Relaxed structures: TiNiAl2

Biaxial strain was applied to TiNiAl2 in the (100) plane. Positive strain is tensile. Indices refer to the conventional cell of the ordered crystal (Pmc21). The atoms and the rest of the lattice relaxed, so that the only stress is the imposed one.

TiNiAl2 (Pmc21), relaxed in PBE (our DFT code):
{"group": "Pmc2_1", "cell": {"a": 4.353, "b": 5.492, "c": 4.851}, "sites": [["Al", "2a", 0, 0.3826, 0.0961], ["Al", "2b", 0.5, 0.1529, 0.9161], ["Ni", "2b", 0.5, 0.3702, 0.41], ["Ti", "2a", 0, 0.1188, 0.5778]]}

TiNiAl2 (Pmc21), +1% biaxial strain in the (100) plane, relaxed in PBEsol (GPAW):
{"group": "Pmc2_1", "cell": {"a": 4.283, "b": 5.499, "c": 4.839}, "sites": [["Al", "2a", 0, 0.385, 0.0985], ["Al", "2b", 0.5, 0.1558, 0.9156], ["Ni", "2b", 0.5, 0.372, 0.411], ["Ti", "2a", 0, 0.1178, 0.575]]}

TiNiAl2 (Pmc21), +1% biaxial strain in the (100) plane, relaxed in PBE (our DFT code):
{"group": "Pmc2_1", "cell": {"a": 4.32, "b": 5.547, "c": 4.898}, "sites": [["Al", "2a", 0, 0.3809, 0.0957], ["Al", "2b", 0.5, 0.1502, 0.9173], ["Ni", "2b", 0.5, 0.3755, 0.4108], ["Ti", "2a", 0, 0.1228, 0.5762]]}

TiNiAl2 (Pmc21), +2% biaxial strain in the (100) plane, relaxed in PBEsol (GPAW) (doubtful):
{"group": "Pmc2_1", "cell": {"a": 4.252, "b": 5.553, "c": 4.887}, "sites": [["Al", "2a", 0, 0.3856, 0.0999], ["Al", "2b", 0.5, 0.1565, 0.9153], ["Ni", "2b", 0.5, 0.3746, 0.4114], ["Ti", "2a", 0, 0.1184, 0.5734]]}

TiNiAl2 (Pmc21), +2% biaxial strain in the (100) plane, relaxed in PBE (our DFT code):
{"group": "Pmc2_1", "cell": {"a": 4.288, "b": 5.602, "c": 4.947}, "sites": [["Al", "2a", 0, 0.3804, 0.0964], ["Al", "2b", 0.5, 0.1491, 0.9176], ["Ni", "2b", 0.5, 0.3798, 0.411], ["Ti", "2a", 0, 0.1248, 0.5749]]}

TiNiAl2 (Pmc21), +3% biaxial strain in the (100) plane, relaxed in PBEsol (GPAW):
{"group": "Pmc2_1", "cell": {"a": 4.222, "b": 5.608, "c": 4.935}, "sites": [["Al", "2a", 0, 0.3862, 0.1015], ["Al", "2b", 0.5, 0.1573, 0.9149], ["Ni", "2b", 0.5, 0.3776, 0.412], ["Ti", "2a", 0, 0.1192, 0.5716]]}

TiNiAl2 (Pmc21), +3% biaxial strain in the (100) plane, relaxed in PBE (our DFT code):
{"group": "Pmc2_1", "cell": {"a": 4.256, "b": 5.657, "c": 4.995}, "sites": [["Al", "2a", 0, 0.38, 0.0973], ["Al", "2b", 0.5, 0.1479, 0.9179], ["Ni", "2b", 0.5, 0.3846, 0.4111], ["Ti", "2a", 0, 0.1267, 0.5737]]}

TiNiAl2 (Pmc21), +3% biaxial strain in the (100) plane, other dimensions held, relaxed in PBEsol (GPAW):
{"group": "Pmc2_1", "cell": {"a": 4.315, "b": 5.608, "c": 4.935}, "sites": [["Al", "2a", 0, 0.3848, 0.1004], ["Al", "2b", 0.5, 0.1571, 0.9138], ["Ni", "2b", 0.5, 0.3737, 0.4126], ["Ti", "2a", 0, 0.1183, 0.5732]]}

TiNiAl2 (Pmc21), +3% biaxial strain in the (100) plane, other dimensions held, relaxed in PBE (our DFT code):
{"group": "Pmc2_1", "cell": {"a": 4.354, "b": 5.657, "c": 4.995}, "sites": [["Al", "2a", 0, 0.3808, 0.0977], ["Al", "2b", 0.5, 0.1516, 0.915], ["Ni", "2b", 0.5, 0.3766, 0.4125], ["Ti", "2a", 0, 0.1225, 0.5747]]}
